Crystal record: CaAl2TiO6 (R3)

This crystal was modelled from CaIn2TiO6 (R3) by replacing In by Al.

How was it computed?
We optimised the atoms and lattice with plane-wave r2SCAN in our DFT code, keeping the symmetry. We then ran G0W0@HSE06 (VASP) on the result. For comparison we relaxed it with PBEsol (our DFT code).

Computing times, on virtual CPUs of a shared Intel Xeon server
Method | k-points | One run
r2SCAN (our DFT code) | 5×5×5 | 62 s on 1 CPU
PBEsol (our DFT code) | 5×5×5 | 45 s on 1 CPU
MS-PBEl (VASP) | 5×5×5 | not given
r2SCAN+D3(BJ)-ATM (our DFT code) | 5×5×5 | 43 s on 1 CPU
HSE12 (VASP) | 3×3×3 | not given
HSE06 (our DFT code) | 3×3×3 | 73 s on 1 CPU
G0W0@HSE06 (VASP) | 3×3×3 | not given
evGW@r2SCAN (VASP) | 3×3×3 | not given
G0W0+BSE (VASP) | 5×5×5 | not given
PBEsol+DMFT (w2dynamics) | 8×8×8 | not given
One run is the wall time to compute the 10-atom cell from scratch, at fixed geometry with those k-points, plus any analysis of its bands, orbitals and charges, which differs between methods. The time of a method with +BSE in its name includes its semilocal bands and screening, but not the run whose gap it borrows. DMFT's k-points and times are for primitive cells, which can have fewer atoms, and one run covers its bands and all the iterations of its loop.

The G0W0@HSE06 gap is rough, as its basis and k-mesh aren't fully converged.

Where are the atoms?
data_CaAl2TiO6
_symmetry_space_group_name_H-M 'R3'
_symmetry_Int_Tables_number 146
_cell_length_a 5.066
_cell_length_b 5.066
_cell_length_c 13.281
_cell_angle_alpha 90
_cell_angle_beta 90
_cell_angle_gamma 120
loop_
_atom_site_label
_atom_site_fract_x
_atom_site_fract_y
_atom_site_fract_z
O1 0.3309 0.0281 0.1227
O2 0.2457 0.3523 0.2817
Ca1 0 0 0.9775
Ti1 0 0 0.5079
Al1 0 0 0.2106
Al2 0 0 0.7144

What does the calculation predict?
Property | Method and value
Band gap (eV) | r2SCAN gives 3.64, G0W0@HSE06 gives 5.95, PBEsol gives 3.25
Formation energy (eV/atom) | r2SCAN gives −3.281, PBEsol gives −3.085
Volume per atom (Å³) | r2SCAN gives 9.84, PBEsol gives 9.83
Mean static permittivity | r2SCAN gives 15.3, PBEsol gives 16.1
Bulk modulus (GPa) | PBEsol gives 186
Mean electronic permittivity | r2SCAN gives 4.06, PBEsol gives 4.40

In r2SCAN the gap is nearly direct; the valence edge is mainly O p; the conduction edge is mainly Ti d. evGW@r2SCAN tends to overestimate gaps. The self-consistent evGW@r2SCAN in the program VASP gives a band gap of 6.89 eV. Dynamical mean-field theory (PBEsol+DMFT in w2dynamics; U = 4.6 eV and J = 0.57 eV on Ti d; a static U of 8 eV on O p) describes the paramagnet at 600 K. Such results depend on U and J, and a gap is typically 0.6 eV off. The paramagnet is an insulator, whose states are 2% Ti d just below the gap and 88% just above. It has a gap of about 4.5 eV and no large unscreened d moment. Excitons were added by the Bethe-Salpeter equation (G0W0+BSE, in VASP), on PBEsol bands moved rigidly to the gap of G0W0@HSE06. In tests, such excitons' binding energies lay up to 35% above those of published calculations. The ions are held still. In a polar crystal their screening weakens the real binding, at times severalfold if it is well under 1 eV. The equation's k-mesh and limited bands can put its refractive index 5% off, or 10% near the absorption edge. Too narrow a borrowed gap puts the excitons too low by as much, and an index too high. In G0W0+BSE, the lowest direct exciton's binding energy is 1.16 eV, the lowest bright exciton's energy is 4.81 eV and the mean refractive index at 589 nm is 2.03. The binding energy counts from the smallest direct gap, and that exciton is dark or weak.

What is known of its stability?
At 0 K, r2SCAN finds no imaginary vibration at the zone centre.